Computed properties of VW3B8 (P6/mmm)

VW3B8 was modelled from VB2 (P6/mmm) by replacing 75% of the V by W in an ordered pattern.

How was it computed?
We optimised the atoms and lattice with plane-wave r2SCAN in our DFT code, keeping the symmetry. We then ran the hybrid HSE06 (our DFT code) on the result. For comparison we relaxed it with PBEsol (our DFT code).

Computing times, on virtual CPUs of a shared AMD EPYC server
Method | k-points | One run
r2SCAN (our DFT code) | 11×6×6 | 44 s on 1 CPU
r2SCAN (VASP) | 11×6×6 | not given
PBEsol (our DFT code) | 11×6×6 | 20 s on 1 CPU
r2SCAN-L (VASP) | 11×6×6 | not given
HSE06 (our DFT code) | 10×6×6 | 2.1 min on 4 CPUs
RPA@r2SCAN (VASP) | n/a | not given
One run is the wall time to compute the 12-atom cell from scratch, at fixed geometry with those k-points, plus any analysis of its bands, orbitals and charges, which differs between methods. The RPA's time for a cell covers about twenty starts of its program, on the primitive cell and several k-meshes, which count as one run.

HSE06 tends to make a metal's bands too wide and its moments too large, so a GGA is often nearer to measurement. The density of states is a broadened average over interpolated bands, and can be 20% or more from the value at the Fermi level itself.

Where are the atoms?
The crystal is hexagonal (P6/mmm). Its primitive cell in JSON:
{"lattice_angstrom": [[0.0, 0.0, -3.1985], [-3.036, -5.2584, 0.0], [-6.0719, 0.0, 0.0]], "species": ["B", "B", "B", "B", "B", "B", "B", "B", "W", "W", "W", "V"], "fractional": [[0.5, 0.6646, 0.1646], [0.5, 0.6646, 0.6708], [0.5, 0.1708, 0.1646], [0.5, 0.1667, 0.6667], [0.5, 0.8292, 0.8354], [0.5, 0.8333, 0.3333], [0.5, 0.3354, 0.8354], [0.5, 0.3354, 0.3292], [0.0, 0.0, 0.0], [0.0, 0.0, 0.5], [0.0, 0.5, 0.5], [0.0, 0.5, 0.0]]}

What does the calculation predict?
Property | r2SCAN | HSE06 | PBEsol
Formation energy (eV/atom) | −0.231 | n/a | −0.301
Volume per atom (Å³) | 8.51 | n/a | 8.44
Bulk modulus (GPa) | n/a | n/a | 332
Density of states within 0.4 eV of E_F (states/eV per atom) | 0.46 | 0.39 | 0.48

It has no band gap in r2SCAN, and the states at the Fermi level are mainly W d and V d. It has none in HSE06 either.

What is known of its stability?
At 0 K, PBEsol finds no imaginary vibration at the zone centre, though the machine-learned potential MACE-MPA-0 finds it unstable, with imaginary vibration in a supercell of 24 atoms (down to 121i cm⁻¹). The RPA's numerical error is about 5 meV per atom in a crystal with a clear gap and 15 in one without, or at times three times that, so it doesn't resolve smaller differences. Between two structures, the frozen 4f shell of W can add up to 5 meV per atom for each 1% by which their volumes differ. In RPA@r2SCAN (VASP), at the r2SCAN geometry, this crystal's formation energy from the elements is −0.217 eV/atom, and its energy of mixing from VB2 and WB2 in the P6/mmm structure is 5.7 meV/atom.